ErCo6Sn4Ge2 (P6/mmm)

The starting structure is that of YMn6Sn4Ge2 (P6/mmm), with Y replaced by Er, and Mn replaced by Co.

Method
VASP relaxed the atoms and the lattice in PBE, with PBE PAW potentials (Co, Ge_d, Sn_d, Er_3), a 520 eV cutoff, Gaussian smearing of 0.1 eV and 6×6×3 k-points along the computed cell's own vectors. The spins are collinear and spin–orbit coupling is left out, so no moment has an orbital part. An atom's moment is the part within a sphere round it, so the atoms' moments needn't add up to the cell's.

Computing times, on virtual CPUs of a shared Intel Xeon server
Method | k-points | Work | Runs | Total CPU time
PBE (VASP) | 6×6×3 | 1 cell of 13 atoms, relaxed | 5 | 9.8 h
A total includes any relaxation, mostly from another method's geometry, and further runs for band edges, spin states, other properties or references, whose cells and meshes can differ.

The 4f electrons of Er are frozen in the core, as in Er³⁺, so no computed moment includes theirs. By Hund's rules the free ion has 9 μB, from spin and orbit together, and a crystal's field can lower that. The PBE formation energy is against the pure elements, each relaxed by the same method, and has no fitted corrections. In a test on known compounds, such values lay typically 0.05 eV per atom from measured enthalpies, and over 0.18 in one case of ten. It doesn't show whether the crystal is stable against other compounds.

Structure
The crystal is hexagonal (P6/mmm). Its 13-atom cell in POSCAR format:
ErCo6Sn4Ge2
1.0
5.2504 0 0
-2.6252 4.547 0
0 0 8.3815
Co Ge Sn Er
6 2 4 1
Direct
0.5 0 0.2287
0.5 0 0.7713
0 0.5 0.2287
0 0.5 0.7713
0.5 0.5 0.2287
0.5 0.5 0.7713
0.3333 0.6667 0
0.6667 0.3333 0
0.3333 0.6667 0.5
0.6667 0.3333 0.5
0 0 0.3331
0 0 0.6669
0 0 0

Spin moments in μB, without the 4f electrons of Er, in the same order of atoms:
PBE: 0.00 0.00 0.00 0.00 0.00 0.00 0.00 0.00 0.00 0.00 0.00 0.00 0.00

Results
Property | Method and value
Net spin moment of the 13-atom cell, without the 4f electrons of Er | PBE gives 0.00 μB
Formation energy | PBE gives −0.245 eV/atom
Volume | PBE gives 15.39 Å³ per atom

In PBE the state given has no atom with a moment of 0.1 μB or more, and no gap or one of under 0.1 eV. Its spins started with sizes of 2.5 μB on Co. The crystal was first relaxed from a start with parallel spins, and two other patterns of signs were then tried at that geometry. Both ended with much the same moments as the first. An order that wasn't tried may lie lower. The relaxation kept the symmetry of the atoms and their starting spins. Any distortions of under 0.02 Å were then averaged out.